Trigonal LiAgCl2 from first principles

This crystal was derived from LiCuCl2 (P3m1; itself made from CuCl by substitution) by replacing Cu by Ag.

The geometry is from PBE (VASP, 520 eV cutoff) under symmetry constraints. Single-point runs followed with the hybrid PBE0 (PySCF) and WC+SOC (GPAW). Values from the machine-learned potential PET-OMat-S follow a separate relaxation.

Computing times, on virtual CPUs of a shared server
Method | k-points | One run
PBE (VASP) | 8×8×4 | not given
WC+SOC (GPAW) | 8×8×4 | 80 s on 2 CPUs
PBE0 (PySCF) | 5×5×3 | not given
PET-OMat-S | n/a | under 1 s on 1 CPU
One run is the wall time to compute the 4-atom cell from scratch, at fixed geometry with those k-points, plus any analysis of its bands, orbitals and charges, which differs between methods.

The crystal is trigonal (P3m1). Its primitive cell in POSCAR format:
LiAgCl2
1.0
4.0762 0 0
-2.0381 3.5301 0
0 0 6.7503
Li Cl Ag
1 2 1
Direct
0.6667 0.3333 0.3801
0 0 0.4813
0.6667 0.3333 0.0279
0 0 0.8607

Li has 4 Cl at 2.38 to 2.45 Å; Ag has 4 Cl at 2.56 to 2.61 Å.

At 0 K, PBE finds no imaginary vibration at the zone centre.

Band gap (eV): PBE gives 2.38, PBE0 gives 4.07, WC+SOC gives 2.18
Formation energy (eV/atom): PBE gives −1.159, PET-OMat-S gives −1.280
Volume per atom (Å³): PBE gives 24.28, PET-OMat-S gives 24.30
Mean static permittivity: PBE gives 5.9
Bulk modulus (GPa): PBE gives 24, PET-OMat-S gives 24
Harmonic-mean electron mass (m_e): PBE gives 0.423, WC+SOC gives 0.407
Mean electronic permittivity: PBE gives 3.03
Shear modulus (GPa): PBE gives 6, PET-OMat-S gives 5
Highest TO phonon at Γ (cm⁻¹): PBE gives 321, PET-OMat-S gives 316

In PBE the gap is direct; the valence edge is mainly Ag d and Cl p; the conduction edge is mainly Ag s and Cl s.